Relaxed structures: LaCrAs2

The outermost plane of La on both faces of a (11-20) film of LaCrAs2 was replaced by Y, Pr or Sm. The film has 16 atoms in its cell. They relaxed, at the in-plane lattice that an earlier step gave it.

A (11-20) film of LaCrAs2, about 8 Å thick (on the ordered crystal's own axes), spin-polarized, relaxed in PBEsol:
16
Lattice="6.4143 0.0008 0 -2.5142 6.484 0 0 0 19.0234" pbc="T T F"
As 1.551 1.785 6.436
As 2.349 4.7 6.436
La -1.257 3.242 6.496
Cr 3.207 0 6.897
La 0 0 8.321
As 3.928 1.617 8.587
Cr 1.95 3.242 8.575
As -0.028 4.868 8.587
Cr 3.207 0 10.448
As 1.229 1.626 10.436
As 2.671 4.859 10.436
La -1.257 3.242 10.702
Cr 1.95 3.242 12.126
La 0 0 12.528
As 3.606 1.458 12.587
As 0.294 5.027 12.587

A (11-20) film of LaCrAs2, about 8 Å thick (on the ordered crystal's own axes), with Y for the outermost La, spin-polarized, relaxed in PBEsol:
16
Lattice="6.4143 0.0008 0 -2.5142 6.484 0 0 0 19.1502" pbc="T T F"
As 1.496 2.028 6.498
As 2.404 4.457 6.498
Y -1.257 3.242 6.807
Cr 3.207 0 6.942
La 0 0 8.327
As 3.948 1.641 8.678
Cr 1.95 3.242 8.736
As -0.048 4.844 8.678
Cr 3.207 0 10.414
As 1.209 1.602 10.472
As 2.691 4.883 10.472
La -1.257 3.242 10.823
Cr 1.95 3.242 12.208
Y 0 0 12.344
As 3.661 1.215 12.652
As 0.239 5.27 12.652

A (11-20) film of LaCrAs2, about 8 Å thick (on the ordered crystal's own axes), with Pr for the outermost La, spin-polarized, relaxed in PBEsol:
16
Lattice="6.4143 0.0008 0 -2.5142 6.484 0 0 0 19.1502" pbc="T T F"
As 1.545 1.799 6.528
As 2.355 4.686 6.528
Pr -1.257 3.242 6.592
Cr 3.207 0 6.955
La 0 0 8.383
As 3.936 1.621 8.638
As -0.036 4.864 8.638
Cr 1.95 3.242 8.66
Cr 3.207 0 10.49
As 1.221 1.622 10.512
As 2.679 4.863 10.512
La -1.257 3.242 10.767
Cr 1.95 3.242 12.195
Pr 0 0 12.558
As 3.612 1.444 12.622
As 0.288 5.041 12.622

A (11-20) film of LaCrAs2, about 8 Å thick (on the ordered crystal's own axes), with Sm for the outermost La, spin-polarized, relaxed in PBEsol:
16
Lattice="6.4143 0.0008 0 -2.5142 6.484 0 0 0 19.1502" pbc="T T F"
As 1.583 1.812 6.536
Sm -1.257 3.242 6.536
As 2.317 4.672 6.536
Cr 3.207 0 7.002
La 0 0 8.372
As 3.944 1.626 8.649
As -0.044 4.859 8.649
Cr 1.95 3.242 8.671
Cr 3.207 0 10.48
As 1.214 1.617 10.502
As 2.687 4.868 10.502
La -1.257 3.242 10.778
Cr 1.95 3.242 12.149
Sm 0 0 12.614
As 3.574 1.43 12.614
As 0.326 5.054 12.614
